Relaxed structures: HfRuRhIn

Biaxial strain was applied to HfRuRhIn in the (111) plane. Positive strain is tensile. The atoms and the rest of the lattice relaxed, so that the only stress is the imposed one.

HfRuRhIn (P-43m), relaxed in GAM (VASP):
{"group": "P-43m", "cell": {"a": 6.478}, "sites": [["Hf", "4e", 0.2531, 0.2531, 0.2531], ["In", "4e", 0.2514, 0.2514, 0.7486], ["Rh", "1a", 0, 0, 0], ["Rh", "3d", 0, 0, 0.5], ["Ru", "1b", 0.5, 0.5, 0.5], ["Ru", "3c", 0, 0.5, 0.5]]}

HfRuRhIn (P-43m), -1.5% biaxial strain in the (111) plane, relaxed in r2SCAN (VASP):
{"group": "R3m", "cell": {"a": 8.938, "c": 11.241}, "sites": [["Hf", "3a", 0, 0, 0.9966], ["Hf", "9b", 0.1685, 0.337, 0.3344], ["In", "3a", 0, 0, 0.5009], ["In", "9b", 0.0007, 0.5003, 0.4996], ["Rh", "3a", 0, 0, 0.2504], ["Rh", "9b", 0, 0.5, 0.7496], ["Ru", "3a", 0, 0, 0.7495], ["Ru", "9b", 0, 0.5, 0.2505]]}

HfRuRhIn (P-43m), -1.5% biaxial strain in the (111) plane, relaxed in PBEsol (VASP):
{"group": "R3m", "cell": {"a": 8.884, "c": 11.174}, "sites": [["Hf", "3a", 0, 0, 0.4967], ["Hf", "9b", 0.1684, 0.3368, 0.8344], ["In", "3a", 0, 0, 0.0008], ["In", "9b", 0.0006, 0.5003, 0.9997], ["Rh", "3a", 0, 0, 0.7503], ["Rh", "9b", 0, 0.5, 0.2497], ["Ru", "3a", 0, 0, 0.2495], ["Ru", "9b", 0, 0.5, 0.7505]]}

HfRuRhIn (P-43m), -1.5% biaxial strain in the (111) plane, relaxed in GAM (VASP):
{"group": "R3m", "cell": {"a": 9.023, "c": 11.311}, "sites": [["Hf", "3a", 0, 0, 0.4966], ["Hf", "9b", 0.1685, 0.3371, 0.8344], ["In", "3a", 0, 0, 0.0014], ["In", "9b", 0.0015, 0.5008, 0.9995], ["Rh", "3a", 0, 0, 0.7503], ["Rh", "9b", 0, 0.5, 0.2498], ["Ru", "3a", 0, 0, 0.2497], ["Ru", "9b", 0, 0.5, 0.7504]]}

HfRuRhIn (P-43m), +1.5% biaxial strain in the (111) plane, relaxed in r2SCAN (VASP):
{"group": "R3m", "cell": {"a": 9.21, "c": 11.003}, "sites": [["Hf", "3a", 0, 0, 0.5028], ["Hf", "9b", 0.0047, 0.5024, 0.499], ["In", "3a", 0, 0, 0.9995], ["In", "9b", 0.1673, 0.3346, 0.3334], ["Rh", "3a", 0, 0, 0.2504], ["Rh", "9b", 0, 0.5, 0.7497], ["Ru", "3a", 0, 0, 0.7496], ["Ru", "9b", 0, 0.5, 0.2504]]}

HfRuRhIn (P-43m), +1.5% biaxial strain in the (111) plane, relaxed in PBEsol (VASP):
{"group": "R3m", "cell": {"a": 9.154, "c": 10.935}, "sites": [["Hf", "3a", 0, 0, 0.5027], ["Hf", "9b", 0.0045, 0.5022, 0.4991], ["In", "3a", 0, 0, 0.9996], ["In", "9b", 0.1672, 0.3344, 0.3334], ["Rh", "3a", 0, 0, 0.2503], ["Rh", "9b", 0, 0.5, 0.7497], ["Ru", "3a", 0, 0, 0.7496], ["Ru", "9b", 0, 0.5, 0.2504]]}

HfRuRhIn (P-43m), +1.5% biaxial strain in the (111) plane, relaxed in GAM (VASP):
{"group": "R3m", "cell": {"a": 9.298, "c": 11.14}, "sites": [["Hf", "3a", 0, 0, 0.5029], ["Hf", "9b", 0.0046, 0.5023, 0.499], ["In", "3a", 0, 0, 0.9988], ["In", "9b", 0.1677, 0.3354, 0.3337], ["Rh", "3a", 0, 0, 0.2502], ["Rh", "9b", 0, 0.5, 0.7498], ["Ru", "3a", 0, 0, 0.7496], ["Ru", "9b", 0, 0.5, 0.2504]]}

HfRuRhIn (P-43m), +3% biaxial strain in the (111) plane, relaxed in r2SCAN (VASP):
{"group": "R3m", "cell": {"a": 9.346, "c": 10.906}, "sites": [["Hf", "3a", 0, 0, 0.5024], ["Hf", "9b", 0.0053, 0.5026, 0.4991], ["In", "3a", 0, 0, 0.9997], ["In", "9b", 0.1674, 0.3349, 0.3333], ["Rh", "3a", 0, 0, 0.2508], ["Rh", "9b", 0, 0.5, 0.7493], ["Ru", "3a", 0, 0, 0.7491], ["Ru", "9b", 0, 0.5, 0.2509]]}

HfRuRhIn (P-43m), +3% biaxial strain in the (111) plane, relaxed in PBEsol (VASP):
{"group": "R3m", "cell": {"a": 9.289, "c": 10.836}, "sites": [["Hf", "3a", 0, 0, 0.5023], ["Hf", "9b", 0.0049, 0.5025, 0.4991], ["In", "3a", 0, 0, 0.9997], ["In", "9b", 0.1673, 0.3346, 0.3333], ["Rh", "3a", 0, 0, 0.2507], ["Rh", "9b", 0.0001, 0.5, 0.7494], ["Ru", "3a", 0, 0, 0.7491], ["Ru", "9b", 0.0001, 0.5, 0.2508]]}

HfRuRhIn (P-43m), +3% biaxial strain in the (111) plane, relaxed in GAM (VASP):
{"group": "R3m", "cell": {"a": 9.435, "c": 11.07}, "sites": [["Hf", "3a", 0, 0, 0.5027], ["Hf", "9b", 0.0052, 0.5026, 0.499], ["In", "3a", 0, 0, 0.9989], ["In", "9b", 0.1679, 0.3357, 0.3336], ["Rh", "3a", 0, 0, 0.2505], ["Rh", "9b", 0, 0.5, 0.7495], ["Ru", "3a", 0, 0, 0.7493], ["Ru", "9b", 0.0001, 0.5, 0.2507]]}

HfRuRhIn (P-43m), +3% biaxial strain in the (111) plane, other dimensions held, relaxed in r2SCAN (VASP):
{"group": "R3m", "cell": {"a": 9.346, "c": 11.113}, "sites": [["Hf", "3a", 0, 0, 0.503], ["Hf", "9b", 0.0053, 0.5027, 0.499], ["In", "3a", 0, 0, 0.9996], ["In", "9b", 0.1674, 0.3347, 0.3334], ["Rh", "3a", 0, 0, 0.2506], ["Rh", "9b", 0, 0.5, 0.7495], ["Ru", "3a", 0, 0, 0.7495], ["Ru", "9b", 0, 0.5, 0.2506]]}

HfRuRhIn (P-43m), +3% biaxial strain in the (111) plane, other dimensions held, relaxed in PBEsol (VASP):
{"group": "R3m", "cell": {"a": 9.289, "c": 11.046}, "sites": [["Hf", "3a", 0, 0, 0.5029], ["Hf", "9b", 0.0051, 0.5025, 0.499], ["In", "3a", 0, 0, 0.9996], ["In", "9b", 0.1673, 0.3346, 0.3334], ["Rh", "3a", 0, 0, 0.2505], ["Rh", "9b", 0, 0.5, 0.7496], ["Ru", "3a", 0, 0, 0.7495], ["Ru", "9b", 0, 0.5, 0.2505]]}

HfRuRhIn (P-43m), +3% biaxial strain in the (111) plane, other dimensions held, relaxed in GAM (VASP):
{"group": "R3m", "cell": {"a": 9.435, "c": 11.219}, "sites": [["Hf", "3a", 0, 0, 0.5031], ["Hf", "9b", 0.0052, 0.5026, 0.4989], ["In", "3a", 0, 0, 0.9987], ["In", "9b", 0.1678, 0.3357, 0.3337], ["Rh", "3a", 0, 0, 0.2503], ["Rh", "9b", 0, 0.5, 0.7496], ["Ru", "3a", 0, 0, 0.7495], ["Ru", "9b", 0, 0.5, 0.2505]]}
